Relaxed structures: Ta2O5

Biaxial strain was applied to Ta2O5 in the (010) plane. Positive strain is tensile. The atoms and the rest of the lattice relaxed, so that the only stress is the imposed one.

Ta2O5 (Pmmn), +0.75% biaxial strain in the (010) plane, relaxed in PBE (VASP):
{"group": "Pmmn", "origin": 2, "cell": {"a": 3.899, "b": 13.044, "c": 3.934}, "sites": [["O", "2a", 0.25, 0.25, 0.9926], ["O", "4e", 0.25, 0.1012, 0.4895], ["O", "4e", 0.25, 0.5655, 0.0043], ["Ta", "4e", 0.25, 0.1034, 0.9633]]}

Ta2O5 (Pmmn), +1.5% biaxial strain in the (010) plane, relaxed in PBE (VASP):
{"group": "Pmmn", "origin": 2, "cell": {"a": 3.928, "b": 12.967, "c": 3.964}, "sites": [["O", "2a", 0.25, 0.25, 0.9915], ["O", "4e", 0.25, 0.1007, 0.4884], ["O", "4e", 0.25, 0.566, 0.006], ["Ta", "4e", 0.25, 0.1027, 0.9554]]}

Ta2O5 (Pmmn), +2.25% biaxial strain in the (010) plane, relaxed in PBE (VASP):
{"group": "Pmmn", "origin": 2, "cell": {"a": 3.957, "b": 12.892, "c": 3.993}, "sites": [["O", "2a", 0.25, 0.25, 0.9908], ["O", "4e", 0.25, 0.1002, 0.4879], ["O", "4e", 0.25, 0.5664, 0.0079], ["Ta", "4e", 0.25, 0.102, 0.9488]]}

Ta2O5 (Pmmn), +2.25% biaxial strain in the (010) plane, other dimensions held, relaxed in PBE (VASP):
{"group": "Pmmn", "origin": 2, "cell": {"a": 3.957, "b": 13.126, "c": 3.993}, "sites": [["O", "2a", 0.25, 0.25, 0.9921], ["O", "4e", 0.25, 0.1014, 0.4928], ["O", "4e", 0.25, 0.5653, 0.0055], ["Ta", "4e", 0.25, 0.1031, 0.9554]]}
